Relaxed structures: Ba2BiTaO6

In Ba2BiTaO6, every Ba atom was replaced by Ca or Pb. Each began in the structure of Ba2BiTaO6, and the atoms and the lattice relaxed within its symmetry.

Pb2BiTaO6 (P4/mmm), unstable to distortion according to a learned potential, relaxed in LDA (VASP):
{"group": "P4/mmm", "cell": {"a": 4.176, "c": 8.397}, "sites": [["Bi", "1b", 0, 0, 0.5], ["O", "2e", 0, 0.5, 0.5], ["O", "2f", 0, 0.5, 0], ["O", "2g", 0, 0, 0.229], ["Pb", "2h", 0.5, 0.5, 0.2528], ["Ta", "1a", 0, 0, 0]]}

Pb2BiTaO6 (P4/mmm), held on the lattice of Ba2BiTaO6, relaxed in LDA (VASP):
{"group": "P4/mmm", "cell": {"a": 4.242, "c": 8.526}, "sites": [["Bi", "1b", 0, 0, 0.5], ["O", "2e", 0, 0.5, 0.5], ["O", "2f", 0, 0.5, 0], ["O", "2g", 0, 0, 0.2264], ["Pb", "2h", 0.5, 0.5, 0.2555], ["Ta", "1a", 0, 0, 0]]}
